Relaxed structures: Mg2PN3

In Mg2PN3, one P atom in 8 was replaced by In, Pb or Bi. All runs used one cell of 48 atoms, in which the atoms and the lattice relaxed.

In substituting for P in Mg2PN3 (Cmc21), 1 in 8, spin-polarized, relaxed in r2SCAN:
48
Lattice="0 5.7086 -4.818 0 -5.6774 -4.7811 -9.8251 0 0" pbc="T T T"
N -4.913 -0.511 -9.055
P -4.913 -0.852 -7.382
P 0 1.919 -7.298
Mg -8.256 -0.929 -7.222
Mg -1.569 -0.929 -7.222
N -6.303 -1.675 -7.092
N -3.522 -1.675 -7.092
Mg -6.595 1.847 -7.113
Mg -3.23 1.847 -7.113
N -8.487 1.089 -6.949
N -1.338 1.089 -6.949
N -4.913 0.665 -6.664
N 0 -2.213 -6.582
N 0 3.457 -6.581
P -4.913 0.861 -4.969
Mg -6.538 -1.874 -4.923
Mg -3.287 -1.874 -4.923
P 0 -1.927 -4.9
P 0 3.764 -4.919
Mg -8.197 -4.711 -4.779
Mg -1.628 -4.711 -4.779
P -4.913 -4.578 -4.814
Mg -8.238 0.944 -4.834
Mg -1.587 0.944 -4.834
Mg -6.547 3.775 -4.693
Mg -3.278 3.775 -4.693
N -8.46 -1.112 -4.576
N -1.365 -1.112 -4.576
N -6.286 1.667 -4.586
N -3.539 1.667 -4.586
N -8.476 4.594 -4.554
N -1.349 4.594 -4.554
N -4.913 -0.7 -4.464
N -6.311 -3.854 -4.372
N -3.514 -3.854 -4.372
N 0 -3.46 -4.168
N 0 2.23 -4.191
Mg -6.522 1.924 -2.496
Mg -3.303 1.924 -2.496
P 0 1.936 -2.503
Mg -8.33 -0.93 -2.447
In -4.913 -0.899 -2.368
Mg -1.495 -0.93 -2.447
N -8.451 1.142 -2.153
N -1.374 1.142 -2.153
N -6.671 -1.886 -1.983
N -3.154 -1.886 -1.983
N -4.913 1.038 -1.656

In substituting for P in Mg2PN3 (Cmc21), 1 in 8, spin-polarized, relaxed in PBEsol:
48
Lattice="0 5.7158 -4.8126 0 -5.6961 -4.7895 -9.8441 0 0" pbc="T T T"
N -4.922 -0.537 -9.048
P -4.922 -0.864 -7.37
P 0 1.925 -7.293
Mg -8.265 -0.941 -7.21
Mg -1.579 -0.941 -7.21
N -6.316 -1.685 -7.073
N -3.528 -1.685 -7.073
Mg -6.602 1.861 -7.137
Mg -3.242 1.861 -7.137
N -8.501 1.088 -6.949
N -1.343 1.088 -6.949
N -4.922 0.675 -6.678
N 0 -2.227 -6.584
N 0 3.463 -6.571
P -4.922 0.86 -4.975
Mg -6.55 -1.886 -4.886
Mg -3.294 -1.886 -4.886
P 0 -1.932 -4.904
P 0 3.772 -4.902
Mg -8.221 -4.737 -4.792
Mg -1.623 -4.737 -4.792
P -4.922 -4.631 -4.83
Mg -8.249 0.949 -4.832
Mg -1.595 0.949 -4.832
Mg -6.566 3.788 -4.738
Mg -3.278 3.788 -4.738
N -8.477 -1.111 -4.582
N -1.367 -1.111 -4.582
N -6.297 1.669 -4.579
N -3.547 1.669 -4.579
N -4.922 -0.698 -4.481
N -8.501 4.607 -4.527
N -1.343 4.607 -4.527
N -6.326 -3.896 -4.414
N -3.518 -3.896 -4.414
N 0 -3.465 -4.169
N 0 2.229 -4.188
Mg -6.532 1.936 -2.487
Mg -3.312 1.936 -2.487
P 0 1.937 -2.498
Mg -8.328 -0.936 -2.443
In -4.922 -0.937 -2.389
Mg -1.516 -0.936 -2.443
N -8.465 1.141 -2.149
N -1.38 1.141 -2.149
N -6.677 -1.898 -1.991
N -3.167 -1.898 -1.991
N -4.922 1.008 -1.667

Pb substituting for P in Mg2PN3 (Cmc21), 1 in 8, relaxed in r2SCAN:
48
Lattice="0 5.6899 -4.8485 0 -5.6675 -4.8224 -9.8373 0 0" pbc="T T T"
N -4.919 -0.525 -9.11
P -4.919 -0.846 -7.438
Mg -8.269 -0.924 -7.264
Mg -1.568 -0.924 -7.264
P 0 1.928 -7.338
Mg -6.604 1.861 -7.224
Mg -3.233 1.861 -7.224
N -6.31 -1.669 -7.141
N -3.528 -1.669 -7.141
N -8.497 1.1 -6.989
N -1.341 1.1 -6.989
N -4.919 0.683 -6.72
N 0 -2.216 -6.619
N 0 3.462 -6.599
Mg -6.557 -1.882 -4.985
Mg -3.28 -1.882 -4.985
P -4.919 0.861 -5.015
P -4.919 -4.6 -4.868
P 0 -1.921 -4.939
Mg -8.24 0.95 -4.879
Mg -1.597 0.95 -4.879
P 0 3.764 -4.919
Mg -8.215 -4.713 -4.837
Mg -1.622 -4.713 -4.837
Mg -6.582 3.768 -4.738
Mg -3.256 3.768 -4.738
N -8.473 -1.106 -4.619
N -1.365 -1.106 -4.619
N -6.289 1.645 -4.591
N -3.548 1.645 -4.591
N -6.318 -3.871 -4.453
N -3.52 -3.871 -4.453
N -4.919 -0.715 -4.546
N -8.507 4.59 -4.526
N -1.33 4.59 -4.526
N 0 -3.445 -4.184
N 0 2.218 -4.206
Mg -8.327 -0.933 -2.483
Mg -1.51 -0.933 -2.483
Mg -6.531 1.918 -2.516
Mg -3.307 1.918 -2.516
P 0 1.928 -2.515
Pb -4.919 -1 -2.412
N -8.463 1.136 -2.161
N -1.374 1.136 -2.161
N -6.706 -1.888 -1.936
N -3.131 -1.888 -1.936
N -4.919 1.001 -1.682

Pb substituting for P in Mg2PN3 (Cmc21), 1 in 8, relaxed in PBEsol:
48
Lattice="0 5.7003 -4.8465 0 -5.6813 -4.8243 -9.8528 0 0" pbc="T T T"
N -4.926 -0.533 -9.11
P -4.926 -0.853 -7.432
Mg -8.282 -0.928 -7.264
Mg -1.571 -0.928 -7.264
P 0 1.932 -7.337
Mg -6.612 1.862 -7.224
Mg -3.24 1.862 -7.224
N -6.323 -1.677 -7.138
N -3.53 -1.677 -7.138
N -8.508 1.099 -6.988
N -1.345 1.099 -6.988
N -4.926 0.683 -6.722
N 0 -2.221 -6.622
N 0 3.468 -6.599
Mg -6.57 -1.891 -4.978
Mg -3.283 -1.891 -4.978
P -4.926 0.862 -5.014
P -4.926 -4.617 -4.868
P 0 -1.926 -4.939
Mg -8.254 0.952 -4.878
Mg -1.599 0.952 -4.878
P 0 3.773 -4.916
Mg -8.229 -4.726 -4.839
Mg -1.624 -4.726 -4.839
Mg -6.592 3.774 -4.741
Mg -3.261 3.774 -4.741
N -8.484 -1.106 -4.619
N -1.369 -1.106 -4.619
N -4.926 -0.721 -4.551
N -6.301 1.651 -4.591
N -3.552 1.651 -4.591
N -6.331 -3.885 -4.456
N -3.522 -3.885 -4.456
N -8.516 4.6 -4.526
N -1.337 4.6 -4.526
N 0 -3.453 -4.187
N 0 2.223 -4.207
Mg -8.34 -0.932 -2.481
Mg -1.512 -0.932 -2.481
Mg -6.542 1.922 -2.51
Mg -3.311 1.922 -2.51
P 0 1.933 -2.514
Pb -4.926 -1.003 -2.415
N -8.474 1.137 -2.159
N -1.378 1.137 -2.159
N -6.716 -1.894 -1.944
N -3.137 -1.894 -1.944
N -4.926 0.998 -1.687

Bi substituting for P in Mg2PN3 (Cmc21), 1 in 8, relaxed in r2SCAN:
48
Lattice="0 5.6718 -4.8486 0 -5.6664 -4.8421 -9.8194 0 0" pbc="T T T"
N -4.91 -0.551 -9.131
P -4.91 -0.867 -7.451
Mg -8.263 -0.925 -7.297
Mg -1.556 -0.925 -7.297
Mg -6.592 1.84 -7.273
Mg -3.227 1.84 -7.273
P 0 1.919 -7.34
N -6.299 -1.679 -7.143
N -3.521 -1.679 -7.143
N -8.474 1.097 -6.988
N -1.345 1.097 -6.988
N -4.91 0.667 -6.724
N 0 -2.222 -6.625
N 0 3.453 -6.602
Mg -6.566 -1.899 -5.021
Mg -3.253 -1.899 -5.021
P -4.91 0.882 -5.024
Mg -8.209 -4.724 -4.858
Mg -1.61 -4.724 -4.858
P -4.91 -4.613 -4.882
P 0 -1.928 -4.942
Mg -8.231 0.94 -4.888
Mg -1.588 0.94 -4.888
P 0 3.762 -4.905
Mg -6.585 3.758 -4.744
Mg -3.235 3.758 -4.744
N -8.454 -1.115 -4.611
N -1.365 -1.115 -4.611
N -6.281 1.639 -4.587
N -3.539 1.639 -4.587
N -6.306 -3.881 -4.495
N -3.513 -3.881 -4.495
N -4.91 -0.723 -4.542
N -8.475 4.566 -4.523
N -1.344 4.566 -4.523
N 0 -3.452 -4.191
N 0 2.207 -4.199
Mg -8.31 -0.94 -2.475
Mg -1.51 -0.94 -2.475
Mg -6.537 1.921 -2.512
Mg -3.282 1.921 -2.512
P 0 1.92 -2.51
Bi -4.91 -0.981 -2.45
N -8.447 1.125 -2.152
N -1.373 1.125 -2.152
N -6.637 -1.878 -1.957
N -3.182 -1.878 -1.957
N -4.91 0.964 -1.709

Bi substituting for P in Mg2PN3 (Cmc21), 1 in 8, relaxed in PBEsol:
48
Lattice="0 5.6831 -4.8502 0 -5.6788 -4.845 -9.8326 0 0" pbc="T T T"
N -4.916 -0.555 -9.135
P -4.916 -0.871 -7.451
Mg -8.275 -0.928 -7.299
Mg -1.557 -0.928 -7.299
Mg -6.599 1.843 -7.275
Mg -3.234 1.843 -7.275
P 0 1.923 -7.344
N -6.311 -1.685 -7.145
N -3.522 -1.685 -7.145
N -8.483 1.097 -6.991
N -1.35 1.097 -6.991
N -4.916 0.668 -6.729
N 0 -2.226 -6.63
N 0 3.459 -6.606
Mg -6.576 -1.905 -5.02
Mg -3.256 -1.905 -5.02
P -4.916 0.884 -5.025
Mg -8.221 -4.735 -4.861
Mg -1.612 -4.735 -4.861
P -4.916 -4.626 -4.882
P 0 -1.932 -4.944
Mg -8.243 0.943 -4.89
Mg -1.589 0.943 -4.89
P 0 3.77 -4.908
Mg -6.591 3.765 -4.745
Mg -3.242 3.765 -4.745
N -8.463 -1.114 -4.613
N -1.369 -1.114 -4.613
N -4.916 -0.728 -4.55
N -6.292 1.644 -4.589
N -3.541 1.644 -4.589
N -6.318 -3.89 -4.497
N -3.514 -3.89 -4.497
N -8.483 4.577 -4.527
N -1.349 4.577 -4.527
N 0 -3.46 -4.196
N 0 2.212 -4.203
Bi -4.916 -0.982 -2.452
Mg -8.321 -0.94 -2.477
Mg -1.511 -0.94 -2.477
Mg -6.547 1.924 -2.511
Mg -3.285 1.924 -2.511
P 0 1.924 -2.511
N -8.456 1.126 -2.153
N -1.377 1.126 -2.153
N -6.647 -1.883 -1.958
N -3.186 -1.883 -1.958
N -4.916 0.967 -1.711
